Trigonal ScY2Ga2N5 from first principles

This crystal was derived from ScIn2Ga2N5 (R3m; itself made from InN by substitution) by replacing In by Y.

How was it computed?
Our DFT code relaxed the cell in HSE06, with our DFT code's soft PAW datasets, plane waves to 420 eV, Gaussian smearing of 0.02 eV, and energies, forces and stresses corrected to twice the k-points along each axis by r2SCAN's change. A copy was also relaxed with r2SCAN (our DFT code) and the machine-learned potential MACE-MPA-0.

Computing times, on virtual CPUs of a shared AMD EPYC server
Method | k-points | One run
HSE06 (our DFT code) | 5×5×5 | 75 s on 2 CPUs
r2SCAN (our DFT code) | 8×8×8 | 1.8 min on 1 CPU
mBEEF (VASP) | 8×8×8 | not given
r2SCAN+D3(BJ) (our DFT code) | 8×8×8 | 66 s on 1 CPU
MN12-SX (VASP) | 4×4×4 | not given
MACE-MPA-0 | n/a | under 1 s on 1 CPU
One run is the wall time to compute the 10-atom cell from scratch, at fixed geometry with those k-points, plus any analysis of its bands, orbitals and charges, which differs between methods. Semilocal runs correct the energies, forces and stresses of HSE06 (our DFT code) for a coarse k-mesh, and a single run's time leaves them out.

The HSE06 k-mesh is coarse, which can put its gap about 0.05 eV off.

Where are the atoms?
The crystal is trigonal (R3m). Its primitive cell in POSCAR format:
ScY2Ga2N5
1.0
1.7213 2.9813 0
-1.7213 2.9813 0
0 -1.9875 14.2175
N Sc Ga Y
5 1 2 2
Direct
0.948 0.948 0.844
0.5554 0.5554 0.6662
0.1575 0.1575 0.4724
0.7495 0.7495 0.2484
0.341 0.341 0.0229
0.2065 0.2065 0.6194
0.9935 0.9935 0.9805
0.601 0.601 0.8029
0.8029 0.8029 0.4088
0.3948 0.3948 0.1844

Y has 4 N at 2.18 to 2.30 Å; Sc has 4 N at 2.09 to 2.10 Å; Ga has 4 N at 1.94 to 2.08 Å.

What does the calculation predict?
Property | HSE06 | r2SCAN | MACE-MPA-0
Band gap (eV) | 2.47 | 1.80 | n/a
Formation energy (eV/atom) | −1.042 | −1.153 | −0.987
Volume per atom (Å³) | 14.59 | 14.65 | 15.14
Harmonic-mean electron mass (m_e) | n/a | 0.224 | n/a
Highest TO phonon at Γ (cm⁻¹) | 709 | 696 | 630

What is known of its stability?
At 0 K, HSE06 finds no imaginary vibration at the zone centre, though PBEsol in our DFT code finds a vibration that is very soft or unstable.